Relaxed structures: SrPtP

In SrPtP, every Pt atom was replaced by Ni, Rh or Pd. Each began in the structure of SrPtP, and the atoms and the lattice relaxed within its symmetry.

SrPtP (P-6m2), relaxed in AM05 (VASP):
{"group": "P-6m2", "cell": {"a": 4.067, "c": 4.516}, "sites": [["P", "1f", "2/3", "1/3", 0.5], ["Pt", "1d", "1/3", "2/3", 0.5], ["Sr", "1a", 0, 0, 0]]}

SrPtP (P-6m2), relaxed in rMS-RPBEl (VASP):
{"group": "P-6m2", "cell": {"a": 4.102, "c": 4.612}, "sites": [["P", "1f", "2/3", "1/3", 0.5], ["Pt", "1d", "1/3", "2/3", 0.5], ["Sr", "1a", 0, 0, 0]]}

SrPtP (P-6m2), relaxed in LAK (VASP):
{"group": "P-6m2", "cell": {"a": 4.134, "c": 4.567}, "sites": [["P", "1f", "2/3", "1/3", 0.5], ["Pt", "1d", "1/3", "2/3", 0.5], ["Sr", "1a", 0, 0, 0]]}

SrPtP (P-6m2), relaxed in HISS (our DFT code):
{"group": "P-6m2", "cell": {"a": 4.085, "c": 4.516}, "sites": [["P", "1f", "2/3", "1/3", 0.5], ["Pt", "1d", "1/3", "2/3", 0.5], ["Sr", "1a", 0, 0, 0]]}

SrNiP (P-6m2), relaxed in PBEsol (our DFT code):
{"group": "P-6m2", "cell": {"a": 3.869, "c": 4.468}, "sites": [["Ni", "1d", "1/3", "2/3", 0.5], ["P", "1f", "2/3", "1/3", 0.5], ["Sr", "1a", 0, 0, 0]]}

SrNiP (P-6m2), relaxed in AM05 (VASP):
{"group": "P-6m2", "cell": {"a": 3.872, "c": 4.484}, "sites": [["Ni", "1d", "1/3", "2/3", 0.5], ["P", "1f", "2/3", "1/3", 0.5], ["Sr", "1a", 0, 0, 0]]}

SrNiP (P-6m2), relaxed in rMS-RPBEl (VASP):
{"group": "P-6m2", "cell": {"a": 3.928, "c": 4.56}, "sites": [["Ni", "1d", "1/3", "2/3", 0.5], ["P", "1f", "2/3", "1/3", 0.5], ["Sr", "1a", 0, 0, 0]]}

SrNiP (P-6m2), relaxed in LAK (VASP):
{"group": "P-6m2", "cell": {"a": 3.966, "c": 4.52}, "sites": [["Ni", "1d", "1/3", "2/3", 0.5], ["P", "1f", "2/3", "1/3", 0.5], ["Sr", "1a", 0, 0, 0]]}

SrNiP (P-6m2), relaxed in HSE06 (our DFT code):
{"group": "P-6m2", "cell": {"a": 3.903, "c": 4.495}, "sites": [["Ni", "1d", "1/3", "2/3", 0.5], ["P", "1f", "2/3", "1/3", 0.5], ["Sr", "1a", 0, 0, 0]]}

SrNiP (P-6m2), relaxed in HISS (our DFT code):
{"group": "P-6m2", "cell": {"a": 3.892, "c": 4.481}, "sites": [["Ni", "1d", "1/3", "2/3", 0.5], ["P", "1f", "2/3", "1/3", 0.5], ["Sr", "1a", 0, 0, 0]]}

SrRhP (P-6m2), relaxed in PBEsol (our DFT code):
{"group": "P-6m2", "cell": {"a": 3.989, "c": 4.559}, "sites": [["P", "1f", "2/3", "1/3", 0.5], ["Rh", "1d", "1/3", "2/3", 0.5], ["Sr", "1a", 0, 0, 0]]}

SrRhP (P-6m2), relaxed in AM05 (VASP):
{"group": "P-6m2", "cell": {"a": 3.99, "c": 4.577}, "sites": [["P", "1f", "2/3", "1/3", 0.5], ["Rh", "1d", "1/3", "2/3", 0.5], ["Sr", "1a", 0, 0, 0]]}

SrRhP (P-6m2), relaxed in rMS-RPBEl (VASP):
{"group": "P-6m2", "cell": {"a": 4.029, "c": 4.678}, "sites": [["P", "1f", "2/3", "1/3", 0.5], ["Rh", "1d", "1/3", "2/3", 0.5], ["Sr", "1a", 0, 0, 0]]}

SrRhP (P-6m2), relaxed in LAK (VASP):
{"group": "P-6m2", "cell": {"a": 4.077, "c": 4.62}, "sites": [["P", "1f", "2/3", "1/3", 0.5], ["Rh", "1d", "1/3", "2/3", 0.5], ["Sr", "1a", 0, 0, 0]]}

SrRhP (P-6m2), relaxed in HSE06 (our DFT code):
{"group": "P-6m2", "cell": {"a": 3.99, "c": 4.656}, "sites": [["P", "1f", "2/3", "1/3", 0.5], ["Rh", "1d", "1/3", "2/3", 0.5], ["Sr", "1a", 0, 0, 0]]}

SrRhP (P-6m2), relaxed in HISS (our DFT code):
{"group": "P-6m2", "cell": {"a": 3.975, "c": 4.669}, "sites": [["P", "1f", "2/3", "1/3", 0.5], ["Rh", "1d", "1/3", "2/3", 0.5], ["Sr", "1a", 0, 0, 0]]}

SrPdP (P-6m2), relaxed in AM05 (VASP):
{"group": "P-6m2", "cell": {"a": 4.093, "c": 4.458}, "sites": [["P", "1f", "2/3", "1/3", 0.5], ["Pd", "1d", "1/3", "2/3", 0.5], ["Sr", "1a", 0, 0, 0]]}

SrPdP (P-6m2), relaxed in rMS-RPBEl (VASP):
{"group": "P-6m2", "cell": {"a": 4.142, "c": 4.552}, "sites": [["P", "1f", "2/3", "1/3", 0.5], ["Pd", "1d", "1/3", "2/3", 0.5], ["Sr", "1a", 0, 0, 0]]}

SrPdP (P-6m2), relaxed in LAK (VASP):
{"group": "P-6m2", "cell": {"a": 4.204, "c": 4.487}, "sites": [["P", "1f", "2/3", "1/3", 0.5], ["Pd", "1d", "1/3", "2/3", 0.5], ["Sr", "1a", 0, 0, 0]]}

SrPdP (P-6m2), relaxed in HSE06 (our DFT code):
{"group": "P-6m2", "cell": {"a": 4.137, "c": 4.451}, "sites": [["P", "1f", "2/3", "1/3", 0.5], ["Pd", "1d", "1/3", "2/3", 0.5], ["Sr", "1a", 0, 0, 0]]}

SrPdP (P-6m2), relaxed in HISS (our DFT code):
{"group": "P-6m2", "cell": {"a": 4.129, "c": 4.449}, "sites": [["P", "1f", "2/3", "1/3", 0.5], ["Pd", "1d", "1/3", "2/3", 0.5], ["Sr", "1a", 0, 0, 0]]}

SrNiP (P-6m2), held on the lattice of SrPtP, spin-polarized, relaxed in r2SCAN (our DFT code):
{"group": "P-6m2", "cell": {"a": 4.097, "c": 4.543}, "sites": [["Ni", "1d", "1/3", "2/3", 0.5], ["P", "1f", "2/3", "1/3", 0.5], ["Sr", "1a", 0, 0, 0]]}

SrNiP (P-6m2), held on the lattice of SrPtP, spin-polarized, relaxed in PBEsol (our DFT code):
{"group": "P-6m2", "cell": {"a": 4.072, "c": 4.491}, "sites": [["Ni", "1d", "1/3", "2/3", 0.5], ["P", "1f", "2/3", "1/3", 0.5], ["Sr", "1a", 0, 0, 0]]}

SrNiP (P-6m2), held on the lattice of SrPtP, spin-polarized, relaxed in AM05 (VASP):
{"group": "P-6m2", "cell": {"a": 4.067, "c": 4.516}, "sites": [["Ni", "1d", "1/3", "2/3", 0.5], ["P", "1f", "2/3", "1/3", 0.5], ["Sr", "1a", 0, 0, 0]]}

SrNiP (P-6m2), held on the lattice of SrPtP, spin-polarized, relaxed in rMS-RPBEl (VASP):
{"group": "P-6m2", "cell": {"a": 4.103, "c": 4.612}, "sites": [["Ni", "1d", "1/3", "2/3", 0.5], ["P", "1f", "2/3", "1/3", 0.5], ["Sr", "1a", 0, 0, 0]]}

SrNiP (P-6m2), held on the lattice of SrPtP, spin-polarized, relaxed in LAK (VASP):
{"group": "P-6m2", "cell": {"a": 4.134, "c": 4.567}, "sites": [["Ni", "1d", "1/3", "2/3", 0.5], ["P", "1f", "2/3", "1/3", 0.5], ["Sr", "1a", 0, 0, 0]]}

SrNiP (P-6m2), held on the lattice of SrPtP, spin-polarized, relaxed in HSE06 (our DFT code):
{"group": "P-6m2", "cell": {"a": 4.095, "c": 4.525}, "sites": [["Ni", "1d", "1/3", "2/3", 0.5], ["P", "1f", "2/3", "1/3", 0.5], ["Sr", "1a", 0, 0, 0]]}

SrNiP (P-6m2), held on the lattice of SrPtP, spin-polarized, relaxed in HISS (our DFT code):
{"group": "P-6m2", "cell": {"a": 4.085, "c": 4.516}, "sites": [["Ni", "1d", "1/3", "2/3", 0.5], ["P", "1f", "2/3", "1/3", 0.5], ["Sr", "1a", 0, 0, 0]]}
